Relaxed structures: AlCu

In AlCu, every Cu atom was replaced by Ti or Ru. Each began in the structure of AlCu, and the atoms and the lattice relaxed within its symmetry.

AlCu (P63/mmc), relaxed in vdW-DF-cx (SIESTA):
{"group": "P6_3/mmc", "cell": {"a": 2.755, "c": 8.224}, "sites": [["Al", "2c", "1/3", "2/3", 0.25], ["Cu", "2a", 0, 0, 0]]}

AlTi (P63/mmc), relaxed in PBEsol (our DFT code):
{"group": "P6_3/mmc", "cell": {"a": 2.861, "c": 9.2}, "sites": [["Al", "2c", "1/3", "2/3", 0.25], ["Ti", "2a", 0, 0, 0]]}

AlTi (P63/mmc), relaxed in PBE (VASP):
{"group": "P6_3/mmc", "cell": {"a": 2.893, "c": 9.252}, "sites": [["Al", "2c", "1/3", "2/3", 0.25], ["Ti", "2a", 0, 0, 0]]}

AlTi (P63/mmc), relaxed in vdW-DF-cx (SIESTA):
{"group": "P6_3/mmc", "cell": {"a": 2.878, "c": 9.26}, "sites": [["Al", "2c", "1/3", "2/3", 0.25], ["Ti", "2a", 0, 0, 0]]}

AlRu (P63/mmc), relaxed in PBEsol (our DFT code):
{"group": "P6_3/mmc", "cell": {"a": 2.855, "c": 7.777}, "sites": [["Al", "2c", "1/3", "2/3", 0.25], ["Ru", "2a", 0, 0, 0]]}

AlRu (P63/mmc), relaxed in PBE (VASP):
{"group": "P6_3/mmc", "cell": {"a": 2.887, "c": 7.819}, "sites": [["Al", "2c", "1/3", "2/3", 0.25], ["Ru", "2a", 0, 0, 0]]}

AlRu (P63/mmc), relaxed in r2SCAN (our DFT code):
{"group": "P6_3/mmc", "cell": {"a": 2.868, "c": 7.759}, "sites": [["Al", "2c", "1/3", "2/3", 0.25], ["Ru", "2a", 0, 0, 0]]}

AlRu (P63/mmc), relaxed in vdW-DF-cx (SIESTA):
{"group": "P6_3/mmc", "cell": {"a": 2.864, "c": 7.842}, "sites": [["Al", "2c", "1/3", "2/3", 0.25], ["Ru", "2a", 0, 0, 0]]}

AlRu (P63/mmc), held on the lattice of AlCu, relaxed in PBEsol (our DFT code):
{"group": "P6_3/mmc", "cell": {"a": 2.746, "c": 8.088}, "sites": [["Al", "2c", "1/3", "2/3", 0.25], ["Ru", "2a", 0, 0, 0]]}

AlRu (P63/mmc), held on the lattice of AlCu, relaxed in PBE (VASP):
{"group": "P6_3/mmc", "cell": {"a": 2.782, "c": 8.201}, "sites": [["Al", "2c", "1/3", "2/3", 0.25], ["Ru", "2a", 0, 0, 0]]}

AlRu (P63/mmc), held on the lattice of AlCu, relaxed in r2SCAN (our DFT code):
{"group": "P6_3/mmc", "cell": {"a": 2.743, "c": 8.124}, "sites": [["Al", "2c", "1/3", "2/3", 0.25], ["Ru", "2a", 0, 0, 0]]}

AlRu (P63/mmc), held on the lattice of AlCu, relaxed in vdW-DF-cx (SIESTA):
{"group": "P6_3/mmc", "cell": {"a": 2.755, "c": 8.224}, "sites": [["Al", "2c", "1/3", "2/3", 0.25], ["Ru", "2a", 0, 0, 0]]}
